Pb3CdTe4 (P4/mmm)

Pb3CdTe4 was built from Pb3SnTe4 (P4/mmm) by replacing Sn by Cd.

Structure relaxed by r2SCAN in the program VASP. Relaxed separately: PBEsol (VASP) and the machine-learned potential PET-MAD-S 1.6.

Computing times, on virtual CPUs of a shared Intel Xeon server
Method | k-points | One run
r2SCAN (VASP) | 8×8×3 | 2.8 min on 2 CPUs
PBEsol (VASP) | 8×8×3 | 2.2 min on 1 CPU
r2SCAN+rVV10 (VASP) | 8×8×3 | 7.1 min on 1 CPU
mBEEF (VASP) | 8×8×3 | 2.9 min on 2 CPUs
HSE06 (VASP) | 4×4×2 | 4.2 min on 16 CPUs
PET-MAD-S 1.6 | n/a | under 1 s on 1 CPU
One run is the wall time to compute the 8-atom cell from scratch, at fixed geometry with those k-points, plus any analysis of its bands, orbitals and charges, which differs between methods.

A machine-learned potential finds that this structure, once disturbed, distorts and gains at least 8 meV per atom.

data_Pb3CdTe4
_symmetry_space_group_name_H-M 'P4/mmm'
_symmetry_Int_Tables_number 123
_cell_length_a 4.567
_cell_length_b 4.567
_cell_length_c 12.784
_cell_angle_alpha 90
_cell_angle_beta 90
_cell_angle_gamma 90
loop_
_atom_site_label
_atom_site_fract_x
_atom_site_fract_y
_atom_site_fract_z
Cd1 0 0 0.5
Te1 0.5 0.5 0
Te2 0.5 0.5 0.5
Te3 0 0 0.2625
Pb1 0 0 0
Pb2 0.5 0.5 0.2548

At 0 K, PBEsol finds it unstable, with imaginary vibration at the zone centre (down to 29i cm⁻¹).

Property | r2SCAN | PBEsol | PET-MAD-S 1.6
Formation energy (eV/atom) | −0.462 | −0.323 | −0.480
Volume per atom (Å³) | 33.33 | 31.93 | 33.47
Bulk modulus (GPa) | n/a | 46 | 40
Shear modulus (GPa) | n/a | 24 | 21
Debye temperature from elasticity (K) | n/a | 180 | 169

It has no band gap in r2SCAN. The tight-binding model GFN1-xTB disagrees on the bulk modulus, giving 82 GPa. Local-orbital vdW-DF in the program SIESTA disagrees on the volume per atom, giving 36.67 Å³. The hybrid M05 in the program VASP has no result, as it ends with partly filled bands, in which exact exchange at long range can trap a run.